Relaxed structures: TiRh3

In TiRh3, one Ti atom in 8 was replaced by Mn, Nb or Hf. All runs used one cell of 32 atoms, in which the atoms and the lattice relaxed.

Mn substituting for Ti in TiRh3 (Pm-3m), 1 in 8, spin-polarized, relaxed in r2SCAN:
{"group": "Pm-3m", "cell": {"a": 7.638}, "sites": [["Mn", "1a", 0, 0, 0], ["Rh", "12i", 0, 0.2496, 0.2496], ["Rh", "12j", 0.2503, 0.2503, 0.5], ["Ti", "1b", 0.5, 0.5, 0.5], ["Ti", "3c", 0, 0.5, 0.5], ["Ti", "3d", 0, 0, 0.5]]}

Mn substituting for Ti in TiRh3 (Pm-3m), 1 in 8, spin-polarized, relaxed in PBEsol:
{"group": "Pm-3m", "cell": {"a": 7.585}, "sites": [["Mn", "1a", 0, 0, 0], ["Rh", "12i", 0, 0.2474, 0.2474], ["Rh", "12j", 0.2497, 0.2497, 0.5], ["Ti", "1b", 0.5, 0.5, 0.5], ["Ti", "3c", 0, 0.5, 0.5], ["Ti", "3d", 0, 0, 0.5]]}

Mn substituting for Ti in TiRh3 (Pm-3m), 1 in 8, spin-polarized, relaxed in HSE06 (doubtful):
{"group": "Pm-3m", "cell": {"a": 7.61}, "sites": [["Mn", "1a", 0, 0, 0], ["Rh", "12i", 0, 0.2515, 0.2515], ["Rh", "12j", 0.2506, 0.2506, 0.5], ["Ti", "1b", 0.5, 0.5, 0.5], ["Ti", "3c", 0, 0.5, 0.5], ["Ti", "3d", 0, 0, 0.5]]}

Nb substituting for Ti in TiRh3 (Pm-3m), 1 in 8, relaxed in r2SCAN:
{"group": "Pm-3m", "cell": {"a": 7.653}, "sites": [["Nb", "1a", 0, 0, 0], ["Rh", "12i", 0, 0.251, 0.251], ["Rh", "12j", 0.2501, 0.2501, 0.5], ["Ti", "1b", 0.5, 0.5, 0.5], ["Ti", "3c", 0, 0.5, 0.5], ["Ti", "3d", 0, 0, 0.5]]}

Nb substituting for Ti in TiRh3 (Pm-3m), 1 in 8, relaxed in PBEsol:
{"group": "Pm-3m", "cell": {"a": 7.611}, "sites": [["Nb", "1a", 0, 0, 0], ["Rh", "12i", 0, 0.251, 0.251], ["Rh", "12j", 0.2501, 0.2501, 0.5], ["Ti", "1b", 0.5, 0.5, 0.5], ["Ti", "3c", 0, 0.5, 0.5], ["Ti", "3d", 0, 0, 0.5]]}

Nb substituting for Ti in TiRh3 (Pm-3m), 1 in 8, relaxed in HSE06:
{"group": "Pm-3m", "cell": {"a": 7.616}, "sites": [["Nb", "1a", 0, 0, 0], ["Rh", "12i", 0, 0.2508, 0.2508], ["Rh", "12j", 0.2501, 0.2501, 0.5], ["Ti", "1b", 0.5, 0.5, 0.5], ["Ti", "3c", 0, 0.5, 0.5], ["Ti", "3d", 0, 0, 0.5]]}

Hf substituting for Ti in TiRh3 (Pm-3m), 1 in 8, relaxed in r2SCAN:
{"group": "Pm-3m", "cell": {"a": 7.666}, "sites": [["Hf", "1a", 0, 0, 0], ["Rh", "12i", 0, 0.2535, 0.2535], ["Rh", "12j", 0.2508, 0.2508, 0.5], ["Ti", "1b", 0.5, 0.5, 0.5], ["Ti", "3c", 0, 0.5, 0.5], ["Ti", "3d", 0, 0, 0.5]]}

Hf substituting for Ti in TiRh3 (Pm-3m), 1 in 8, relaxed in PBEsol:
{"group": "Pm-3m", "cell": {"a": 7.624}, "sites": [["Hf", "1a", 0, 0, 0], ["Rh", "12i", 0, 0.2535, 0.2535], ["Rh", "12j", 0.2507, 0.2507, 0.5], ["Ti", "1b", 0.5, 0.5, 0.5], ["Ti", "3c", 0, 0.5, 0.5], ["Ti", "3d", 0, 0, 0.5]]}

Hf substituting for Ti in TiRh3 (Pm-3m), 1 in 8, relaxed in HSE06:
{"group": "Pm-3m", "cell": {"a": 7.632}, "sites": [["Hf", "1a", 0, 0, 0], ["Rh", "12i", 0, 0.2536, 0.2536], ["Rh", "12j", 0.2507, 0.2507, 0.5], ["Ti", "1b", 0.5, 0.5, 0.5], ["Ti", "3c", 0, 0.5, 0.5], ["Ti", "3d", 0, 0, 0.5]]}
